Computed properties of MnFeNi (I4mm)

The starting structure is that of Fe (Im-3m), with 1/3 of the Fe replaced by Ni and 1/3 of the Fe replaced by Mn in one ordered arrangement.

How was it computed?
Quantum ESPRESSO relaxed the cell in PBEsol, with GBRV 1.5 ultrasoft PBEsol pseudopotentials, cutoffs of 45 Ry for the orbitals and 360 Ry for the density, and Gaussian smearing of 0.1 eV. A copy was also relaxed with the machine-learned potential SevenNet-l3i5.

Computing times, on virtual CPUs of a shared server
Method | k-points | One run
PBEsol (Quantum ESPRESSO) | 16×16×16 | 13 min on 8 CPUs
SevenNet-l3i5 | n/a | under 1 s on 1 CPU
One run is the wall time to compute the 3-atom cell from scratch, at fixed geometry with those k-points, plus any analysis of its bands, orbitals and charges, which differs between methods.

The formation energy's elemental references include antiferromagnetic fcc Mn. The spins were started parallel, and another order may lie lower.

Where are the atoms?
{"space_group": "I4mm (No. 107)", "abc_angstrom": [2.433, 2.433, 10.597], "angles": [90, 90, 90], "sites": [["Mn", "2a", 0, 0, 0.6646], ["Fe", "2a", 0, 0, 0.0021], ["Ni", "2a", 0, 0, 0.3333]]}

What does the calculation predict?
Property | Method and value
Formation energy (eV/atom) | SevenNet-l3i5 gives −0.070
Volume per atom (Å³) | SevenNet-l3i5 gives 10.83
Bulk modulus (GPa) | SevenNet-l3i5 gives 371

The force field MEAM disagrees on the bulk modulus, giving 161 GPa.

What is known of its stability?
At 0 K, SevenNet-l3i5 finds no imaginary vibration at the zone centre.